Relaxed structures: Ba3HfFe2O9

One point defect at a time was put into Ba3HfFe2O9: O vacancy (next to 2 Fe); Ba vacancy (site 1 of 2); O interstitial. The perfect cell has 30 atoms. Its lattice was held, and the atoms relaxed.

Ba3HfFe2O9 (P-3m1), spin-polarized, relaxed in PBEsol (GPAW):
{"group": "P-3m1", "cell": {"a": 5.65, "c": 6.927}, "sites": [["Ba", "1a", 0, 0, 0], ["Ba", "2d", "1/3", "2/3", 0.3256], ["Fe", "2d", "1/3", "2/3", 0.838], ["Hf", "1b", 0, 0, 0.5], ["O", "3e", 0, 0.5, 0], ["O", "6i", 0.1721, 0.3442, 0.6746]]}

A neutral O vacancy (next to 2 Fe) in Ba3HfFe2O9 (P-3m1), 30-atom cell, spin-polarized, relaxed in r2SCAN (VASP):
{"group": "C2/m", "cell": {"a": 9.825, "b": 5.672, "c": 13.901, "beta": 90.0}, "sites": [["Ba", "2a", 0, 0, 0], ["Ba", "2c", 0, 0, 0.5], ["Ba", "4i", 0.1647, 0.5, 0.8312], ["Ba", "4i", 0.1709, 0.5, 0.3404], ["Fe", "4i", 0.1627, 0.5, 0.5811], ["Fe", "4i", 0.1847, 0.5, 0.0898], ["Hf", "4i", 0.0065, 0, 0.2523], ["O", "2d", 0, 0.5, 0.5], ["O", "4e", 0.25, 0.25, 0], ["O", "4f", 0.25, 0.25, 0.5], ["O", "4i", 0.1636, 0, 0.8321], ["O", "4i", 0.1789, 0, 0.3313], ["O", "8j", 0.0787, 0.2549, 0.6643], ["O", "8j", 0.0813, 0.2605, 0.1562]]}

A neutral O vacancy (next to 2 Fe) in Ba3HfFe2O9 (P-3m1), 30-atom cell, spin-polarized, relaxed in PBEsol (GPAW):
{"group": "C2/m", "cell": {"a": 9.786, "b": 5.65, "c": 13.854, "beta": 90.0}, "sites": [["Ba", "2a", 0, 0, 0], ["Ba", "2c", 0, 0, 0.5], ["Ba", "4i", 0.1649, 0.5, 0.1695], ["Ba", "4i", 0.171, 0.5, 0.6596], ["Fe", "4i", 0.1628, 0.5, 0.4208], ["Fe", "4i", 0.183, 0.5, 0.9123], ["Hf", "4i", 0.0064, 0, 0.7473], ["O", "2d", 0, 0.5, 0.5], ["O", "4e", 0.25, 0.25, 0], ["O", "4f", 0.25, 0.25, 0.5], ["O", "4i", 0.1632, 0, 0.1667], ["O", "4i", 0.1797, 0, 0.6672], ["O", "8j", 0.0793, 0.2566, 0.3368], ["O", "8j", 0.0825, 0.262, 0.8439]]}

A neutral Ba vacancy (site 1 of 2) in Ba3HfFe2O9 (P-3m1), 30-atom cell, spin-polarized, relaxed in r2SCAN (VASP):
{"group": "P-3m1", "cell": {"a": 5.672, "c": 13.901}, "sites": [["Ba", "1b", 0, 0, 0.5], ["Ba", "2d", "1/3", "2/3", 0.1567], ["Ba", "2d", "1/3", "2/3", 0.6626], ["Fe", "2d", "1/3", "2/3", 0.4144], ["Fe", "2d", "1/3", "2/3", 0.9185], ["Hf", "2c", 0, 0, 0.2405], ["O", "3e", 0, 0.5, 0], ["O", "3f", 0, 0.5, 0.5], ["O", "6i", 0.1716, 0.3431, 0.3355], ["O", "6i", 0.1756, 0.3512, 0.8365]]}

A neutral Ba vacancy (site 1 of 2) in Ba3HfFe2O9 (P-3m1), 30-atom cell, spin-polarized, relaxed in PBEsol (GPAW):
{"group": "P-3m1", "cell": {"a": 5.65, "c": 13.854}, "sites": [["Ba", "1b", 0, 0, 0.5], ["Ba", "2d", "1/3", "2/3", 0.1546], ["Ba", "2d", "1/3", "2/3", 0.6636], ["Fe", "2d", "1/3", "2/3", 0.415], ["Fe", "2d", "1/3", "2/3", 0.9211], ["Hf", "2c", 0, 0, 0.2396], ["O", "3e", 0, 0.5, 0], ["O", "3f", 0, 0.5, 0.5], ["O", "6i", 0.1717, 0.3435, 0.3354], ["O", "6i", 0.178, 0.3559, 0.8379]]}

A neutral O interstitial in Ba3HfFe2O9 (P-3m1), 30-atom cell, spin-polarized, relaxed in r2SCAN (VASP):
31
Lattice="5.6723 0 0 -2.8362 4.9124 0 0 0 13.9012" pbc="T T T"
Ba 5.601 0.042 0.038
O 2.718 0.285 0.176
O 3.893 2.684 0.608
Fe 2.668 1.534 1.421
O 1.279 0.764 2.344
Ba -0.06 3.237 2.443
O 4.114 0.734 2.482
O 2.623 3.096 2.492
Hf 2.731 4.827 3.6
O -1.441 3.995 4.718
O -0.035 1.619 4.79
Ba 2.777 1.556 4.797
O 1.323 3.971 4.809
Fe -0.068 3.211 5.859
O -0.024 4.706 6.923
O 1.503 2.331 7.044
O 4.253 2.371 6.981
Ba 2.818 4.839 6.988
Fe 2.831 1.619 8.121
O 1.479 0.761 9.16
O 4.198 0.793 9.179
Ba 0.001 3.242 9.177
O 2.835 3.2 9.264
Hf -2.804 4.911 10.383
O 0.091 1.717 11.422
Ba 2.778 1.628 11.507
O -1.317 4.155 11.597
O 1.405 4.182 11.636
Fe 0.1 3.303 12.572
O -1.256 2.239 13.294
O 1.202 2.685 13.819

A neutral O interstitial in Ba3HfFe2O9 (P-3m1), 30-atom cell, spin-polarized, relaxed in PBEsol (GPAW):
31
Lattice="5.6501 0 0 -2.825 4.8931 0 0 0 13.8543" pbc="T T T"
Ba 5.586 0.013 0.025
O 2.745 0.15 0.084
O 3.881 2.643 0.613
Fe 2.661 1.467 1.366
O 1.295 0.689 2.296
O 4.098 0.678 2.42
O 2.61 3.016 2.484
Ba -0.047 3.18 2.453
Hf 2.732 4.778 3.593
O -0.039 1.598 4.744
O -1.41 3.967 4.733
Ba 2.77 1.54 4.78
O 1.306 3.97 4.799
Fe -0.044 3.197 5.888
O 1.386 2.397 6.975
O 4.207 2.4 6.961
O -0.035 4.822 6.953
Ba 2.794 4.849 6.971
Fe 2.803 1.61 8.053
O 1.457 0.823 9.136
O 4.183 0.837 9.182
O 2.809 3.217 9.205
Ba -0.01 3.268 9.16
Hf 0.021 0.021 10.357
O 0.113 1.79 11.437
Ba 2.771 1.639 11.456
O -1.302 4.146 11.559
O 1.411 4.182 11.618
Fe 0.104 3.307 12.586
O -1.24 2.238 13.264
O 1.237 2.595 13.783
